Sc2CoAl8 (P4/mmm)

Sc2CoAl8 was modelled from Zr2CoAl8 (P4/mmm) by replacing Zr by Sc.

Method
Our DFT code relaxed the cell in r2SCAN, with our DFT code's soft PAW datasets, plane waves to 500 eV, Gaussian smearing of 0.1 eV. A copy was also relaxed with PBEsol (our DFT code).

Computing times, on virtual CPUs of a shared AMD EPYC server
Method | k-points | One run
r2SCAN (our DFT code) | 8×8×3 | 30 s on 1 CPU
PBEsol (our DFT code) | 8×8×3 | 20 s on 1 CPU
OFR2 (VASP) | 8×8×3 | not given
SCAN (VASP) | 8×8×3 | not given
HSE06 (our DFT code) | 8×8×3 | 80 s on 4 CPUs
HISS+SOC (our DFT code) | 8×8×3 | 3.1 min on 12 CPUs
PBEsol+DMFT (w2dynamics) | 8×8×4 | not given
One run is the wall time to compute the 11-atom cell from scratch, at fixed geometry with those k-points, plus any analysis of its bands, orbitals and charges, which differs between methods. DMFT's k-points and times are for primitive cells, which can have fewer atoms, and one run covers its bands and all the iterations of its loop.

The properties listed below are for a state with no moment on Co. The resistivity is only the part that phonons cause in a perfect, ordered crystal, by the Boltzmann equation with harmonic phonons and no thermal expansion. In tests, half of 74 compounds measured 1.1 to 2 times r2SCAN's value, or 1.2 to 2.1 times PBEsol's, in part from their defects. A quarter measured more, carbides often several times as much, and a few about a third less than was computed. The mean over directions is the inverse of the mean conductivity, and is near a polycrystal's value.

Structure
The crystal is tetragonal (P4/mmm). Its primitive cell in POSCAR format:
Sc2CoAl8
1.0
4.0932 0 0
0 4.0932 0
0 0 10.744
Al Co Sc
8 1 2
Direct
0 0.5 0.5
0.5 0 0.5
0.5 0.5 0.308
0.5 0.5 0.692
0 0.5 0.1202
0 0.5 0.8798
0.5 0 0.1202
0.5 0 0.8798
0 0 0
0 0 0.3087
0 0 0.6913

Properties
Method | Formation energy (eV/atom) | Volume per atom (Å³) | Resistivity from phonons at 300 K (mean over directions), in μΩ cm | Bulk modulus (GPa)
r2SCAN | −0.492 | 16.36 | 12.2 | n/a
PBEsol | −0.491 | 16.22 | 11.8 | 100

It has no band gap in r2SCAN, and the states at the Fermi level are mainly Al p and Sc d. It has none in HSE06 or HISS+SOC either. Dynamical mean-field theory (PBEsol+DMFT in w2dynamics; U = 7.3 eV and J = 0.88 eV on Co d) describes the paramagnet at 600 K. Such results depend on U and J. The paramagnet is a Fermi liquid. It has a mass enhancement of 1.1 and no large unscreened d moment.

Stability
At 0 K, r2SCAN finds no imaginary vibration in a supercell of 198 atoms.